Computed properties of Mn3SnO (R-3m)

Mn3SnO was derived from Mn3SnN (Pm-3m) by replacing N by C, then replacing C by O.

Structure relaxed by PBE in our DFT code. Also run on that structure: r2SCAN (our DFT code) and LDA (VASP).

Computing times, on virtual CPUs of a shared Intel Xeon (Granite Rapids) server
Method | k-points | One run
PBE (our DFT code) | 8×8×8 | 3.3 min on 2 CPUs
LDA (VASP) | 8×8×8 | not given
r2SCAN (our DFT code) | 8×8×8 | 2.8 min on 2 CPUs
One run is the wall time to compute the 10-atom cell from scratch, at fixed geometry with those k-points, plus any analysis of its bands, orbitals and charges, which differs between methods.

The formation energy's elemental references include antiferromagnetic fcc Mn. The density of states is a broadened average over interpolated bands, and can be 20% or more from the value at the Fermi level itself. Bulk Mn3SnO was computed with one antiparallel order, which can lower its symmetry. At its relaxed geometry under PBE, the parallel order ends about 115 meV per magnetic atom higher, and no other order was tried.

{"space_group": "R-3m (No. 166, hexagonal axes)", "abc_angstrom": [5.696, 5.696, 7.279], "angles": [90, 90, 120], "sites": [["O", "3b", 0, 0, 0.5], ["Mn", "9e", 0, 0.5, 0], ["Sn", "3a", 0, 0, 0]]}

Property | Method and value
Formation energy (eV/atom) | PBE gives −0.293
Volume per atom (Å³) | PBE gives 13.63
Density of states within 0.4 eV of E_F (states/eV per atom) | PBE gives 0.75, r2SCAN gives 0.51, LDA gives 0.91

It has no band gap in PBE, and the states at the Fermi level are mainly Mn d.